Computed properties of LaPd6Bi (P4/mmm)

The starting structure is a calculated one from the Alexandria database (agm005743941).

We optimised the atoms and lattice with plane-wave r2SCAN in VASP, keeping the symmetry. For comparison we relaxed it with PBEsol (VASP), the machine-learned potential MACE-MPA-0 and OFR2 (VASP).

Computing times, on virtual CPUs of a shared Intel Xeon server
Method | k-points | One run
r2SCAN (VASP) | 9×9×5 | 3.4 min on 2 CPUs
PBEsol (VASP) | 9×9×5 | 2.5 min on 1 CPU
SCAN (VASP) | 9×9×5 | 6.6 min on 1 CPU
OFR2 (VASP) | 9×9×5 | 3.7 min on 1 CPU
HSE06 (VASP) | 8×8×4 | 33 min on 16 CPUs
MACE-MPA-0 | n/a | under 1 s on 1 CPU
One run is the wall time to compute the 8-atom cell from scratch, at fixed geometry with those k-points, plus any analysis of its bands, orbitals and charges, which differs between methods. HSE06 (VASP) takes its exact exchange from every second k-point along each axis.

OFR2 is an orbital-free form of r2SCAN, made for metals, which takes the density's Laplacian in place of the kinetic energy density. The density of states is a broadened average over interpolated bands, and can be 20% or more from the value at the Fermi level itself.

data_LaPd6Bi
_symmetry_space_group_name_H-M 'P4/mmm'
_symmetry_Int_Tables_number 123
_cell_length_a 4.176
_cell_length_b 4.176
_cell_length_c 8.237
_cell_angle_alpha 90
_cell_angle_beta 90
_cell_angle_gamma 90
loop_
_atom_site_label
_atom_site_fract_x
_atom_site_fract_y
_atom_site_fract_z
Pd1 0.5 0.5 0
Pd2 0.5 0.5 0.5
Pd3 0 0.5 0.2571
La1 0 0 0
Bi1 0 0 0.5

At 0 K, PBEsol finds no imaginary vibration at the zone centre.

Property | r2SCAN | PBEsol | MACE-MPA-0 | OFR2
Formation energy (eV/atom) | −0.512 | −0.502 | −0.518 | −0.490
Volume per atom (Å³) | 17.95 | 17.35 | 18.40 | 17.48
Bulk modulus (GPa) | 129 | 142 | 118 | n/a
Density of states at E_F (states/eV per atom) | 0.29 | 0.29 | n/a | 0.30
Shear modulus (GPa) | 43 | 50 | 37 | n/a
Debye temperature from elasticity (K) | 249 | 265 | 231 | n/a
Highest phonon at Γ (cm⁻¹) | n/a | 166 | 141 | n/a

It has no band gap in r2SCAN. It has none in HSE06 either.